Tetragonal Ca4GaP from first principles

Ca4GaP was derived from Ca4GaSb (P4/mmm) by replacing Sb by P.

How was it computed?
Our DFT code relaxed the cell in PBEsol, with our DFT code's soft PAW datasets, plane waves to 420 eV, Gaussian smearing of 0.1 eV. A copy was also relaxed with the machine-learned potential PET-MAD-S 1.6.

Computing times, on virtual CPUs of a shared AMD EPYC server
Method | k-points | One run
PBEsol (our DFT code) | 7×7×5 | 18 s on 1 CPU
r2SCAN (our DFT code) | 7×7×5 | 32 s on 1 CPU
v2-sregTM (VASP) | 7×7×5 | not given
PET-MAD-S 1.6 | n/a | under 1 s on 1 CPU
One run is the wall time to compute the 6-atom cell from scratch, at fixed geometry with those k-points, plus any analysis of its bands, orbitals and charges, which differs between methods.

The formation energy's elemental references include orthorhombic P. The plasma energy is the unscreened one, from the bands' slopes on the Fermi surface, which was sampled on a fine grid of its own, and not on the k-mesh. It is not the plasmon's energy, which is shifted by transitions between bands. Among metals that have been measured, Drude fits to optical data mostly come within 10% of such values for simple and noble metals. They are up to about 40% lower for transition metals and their compounds, and lower still for strongly correlated ones. The mean over directions is a root mean square. The product ρλ of resistivity and mean free path follows from the Fermi surface alone, which was sampled on a fine grid of its own, and not on the k-mesh. It assumes one mean free path λ for all electrons, and gives neither ρ nor λ by itself. The smaller it is, the less resistivity a thin film's or wire's surfaces add. As a guide to real films it is rough: among metals that have been measured, fits to resistivity against thickness match it for some, and are larger for most, at times tenfold. The mean over directions is a harmonic one, and can be far from the value in any one direction: here the values in the basal plane and along c differ by a factor of up to 1.9.

What does the calculation predict?
Formation energy (eV/atom): PBEsol gives −0.619, PET-MAD-S 1.6 gives −0.741
Volume per atom (Å³): PBEsol gives 28.87, PET-MAD-S 1.6 gives 29.61
Drude plasma energy (mean over directions), in eV: PBEsol gives 1.58
Resistivity times mean free path, ρλ (mean over directions), in 10⁻¹⁶ Ω m²: PBEsol gives 45.1

It has no band gap in PBEsol, and the states at the Fermi level are mainly Ga p and Ca d.

What is known of its stability?
At 0 K, PBEsol finds no imaginary vibration in a supercell of 48 atoms.

Where are the atoms?
The crystal is tetragonal (P4/mmm). Its primitive cell in fractional coordinates:
a, b, c = 4.984, 4.984, 6.974 Å; α, β, γ = 90°, 90°, 90°
Ca 0 0.5 0.2507
Ca 0 0.5 0.7493
Ca 0.5 0 0.2507
Ca 0.5 0 0.7493
Ga 0 0 0
P 0.5 0.5 0.5